ZrNbO4 (R-3m)

This crystal was built from ZrTiO4 (R-3m; itself made from ZrO2 by substitution) by replacing Ti by Hf, then replacing Hf by Nb.

Method
Structure relaxed by PBEsol in the program GPAW. Relaxed separately: the machine-learned potential MACE-MPA-0.

Computing times, on virtual CPUs of a shared server
Method | k-points | One run
PBEsol (GPAW) | 13×13×13 | 4.9 min on 8 CPUs
r2SCAN (VASP) | 13×13×13 | not given
MACE-MPA-0 | n/a | under 1 s on 1 CPU
One run is the wall time to compute the 6-atom cell from scratch, at fixed geometry with those k-points, plus any analysis of its bands, orbitals and charges, which differs between methods.

A machine-learned potential finds that this structure, once disturbed, distorts and gains at least 14 meV per atom. The density of states is a broadened average over interpolated bands, and can be 20% or more from the value at the Fermi level itself.

Structure
The crystal is trigonal (R-3m). Its primitive cell in extended XYZ format, in Å:
6
Lattice="-3.5459 0 0 1.7729 -3.0708 0 1.7729 1.0236 5.7298" pbc="T T T"
O 1.773 -1.024 4.987
O 0 -2.047 3.524
O 0 0 2.206
O -1.773 -1.024 0.742
Nb 1.773 -1.024 2.865
Zr 0 0 0

Stability
At 0 K, MACE-MPA-0 finds it unstable, with imaginary vibration in a supercell of 48 atoms (down to 171i cm⁻¹).

Properties
Formation energy (eV/atom): PBEsol gives −2.950, MACE-MPA-0 gives −2.934
Volume per atom (Å³): PBEsol gives 10.40, MACE-MPA-0 gives 11.00
Bulk modulus (GPa): MACE-MPA-0 gives 260
Density of states at E_F (states/eV per atom): PBEsol gives 0.91

It has no band gap in PBEsol, and the states at the Fermi level are mainly Nb d.